Cu2SnS2Se (Cmc21)

The starting structure is a calculated one from the Alexandria database (agm004751324).

Our DFT code relaxed the cell in r2SCAN, with our DFT code's soft PAW datasets, plane waves to 500 eV, Gaussian smearing of 0.02 eV. That geometry also served for the hybrid HSE06 (our DFT code). A copy was also relaxed with PBEsol (our DFT code) and the machine-learned potential PET-OMat-S.

Computing times, on virtual CPUs of a shared AMD EPYC server
Method | k-points | One run
r2SCAN (our DFT code) | 4×4×4 | 1.8 min on 1 CPU
r2SCAN (VASP) | 4×4×4 | not given
PBEsol (our DFT code) | 4×4×4 | 63 s on 1 CPU
HLE17 (VASP) | 4×4×4 | not given
r2SCAN+SOC (our DFT code) | 4×4×4 | 74 s on 4 CPUs
N12-SX (VASP) | 3×3×2 | not given
HSE06 (our DFT code) | 3×3×3 | 83 s on 2 CPUs
PET-OMat-S | n/a | under 1 s on 1 CPU
One run is the wall time to compute the 12-atom cell from scratch, at fixed geometry with those k-points, plus any analysis of its bands, orbitals and charges, which differs between methods. Semilocal runs correct the energies, forces and stresses of HSE06 (our DFT code) for a coarse k-mesh, and a single run's time leaves them out.

The formation energy's elemental references include the S8 molecule. The HSE06 k-mesh is coarse, which can put its gap about 0.1 eV off.

Property | Method and value
Band gap (eV) | r2SCAN gives 0.00, HSE06 gives 0.60, PBEsol gives 0.00
Formation energy (eV/atom) | r2SCAN gives −0.400, PBEsol gives −0.327, PET-OMat-S gives −0.319
Volume per atom (Å³) | r2SCAN gives 21.04, PBEsol gives 20.53, PET-OMat-S gives 21.56
Bulk modulus (GPa) | PBEsol gives 73, PET-OMat-S gives 61
Harmonic-mean electron mass (m_e) | HSE06 gives 0.103
Harmonic-mean hole mass (m_e) | HSE06 gives 0.28
Shear modulus (GPa) | PBEsol gives 26, PET-OMat-S gives 24

It has no band gap in r2SCAN.

At 0 K, PBEsol finds no imaginary vibration at the zone centre.

data_Cu2SnS2Se
_symmetry_space_group_name_H-M 'Cmc21'
_symmetry_Int_Tables_number 36
_cell_length_a 11.636
_cell_length_b 6.728
_cell_length_c 6.45
_cell_angle_alpha 90
_cell_angle_beta 90
_cell_angle_gamma 90
loop_
_atom_site_label
_atom_site_fract_x
_atom_site_fract_y
_atom_site_fract_z
S1 0.1775 0.1559 0.1443
Cu1 0.1802 0.1549 0.4997
Se1 0 0.6904 0.1251
Sn1 0 0.3098 0.033

Cu has 3 S at 2.29 and 1 Se at 2.48 Å; Sn has 2 S at 2.42 and 2 Se at 2.63 Å.